Crystal record: Ta5NbS4 (Cmmm)

Ta5NbS4 was modelled from Nb3S2 (I4/mmm) by replacing 83.3% of the Nb by Ta in an ordered pattern.

We optimised the atoms and lattice with plane-wave r2SCAN+D3(BJ), keeping the symmetry. For comparison we relaxed it with rVV10.

Computing times, on virtual CPUs of a shared AMD EPYC server
Method | k-points | One run
r2SCAN+D3(BJ) | 7×7×7 | 97 s on 1 CPU
rVV10 | 7×7×7 | 58 s on 1 CPU
One run is the wall time to compute the 10-atom cell from scratch, at fixed geometry with those k-points, plus any analysis of its bands, orbitals and charges, which differs between methods.

The formation energy's elemental references include the S8 molecule. The density of states is a broadened average over interpolated bands, and can be 20% or more from the value at the Fermi level itself.

The crystal is orthorhombic (Cmmm). Its primitive cell in POSCAR format:
Ta5NbS4
1.0
-3.3085 3.3085 0
-3.3086 -3.3086 0
1.6543 1.6543 7.8366
S Ta Nb
4 5 1
Direct
0 0.168 0.336
0.5 0.6686 0.3372
0.5 0.3314 0.6628
0 0.832 0.664
0 0 0
0 0.3968 0.7936
0.5 0.8968 0.7936
0.5 0.1032 0.2064
0 0.6032 0.2064
0.5 0.5 0

At 0 K, r2SCAN+D3(BJ) finds no imaginary vibration at the zone centre. Its r2SCAN+D3(BJ) energy of mixing from Nb3S2 and Ta3S2 in the I4/mmm structure is +8 meV/atom.

Property | Method and value
Formation energy (eV/atom) | r2SCAN+D3(BJ) gives −0.810, rVV10 gives −0.672
Volume per atom (Å³) | r2SCAN+D3(BJ) gives 17.16, rVV10 gives 18.23
Bulk modulus (GPa) | rVV10 gives 80
Density of states within 0.4 eV of E_F (states/eV per atom) | r2SCAN+D3(BJ) gives 0.48, rVV10 gives 0.52
Shear modulus (GPa) | rVV10 gives 52

It has no band gap in r2SCAN+D3(BJ), and the states at the Fermi level are mainly Ta d. With 9×9×9 k-points in place of 7×7×7, r2SCAN+D3(BJ) gives a density of states within 0.4 eV of E_F of 0.44 states/eV per atom.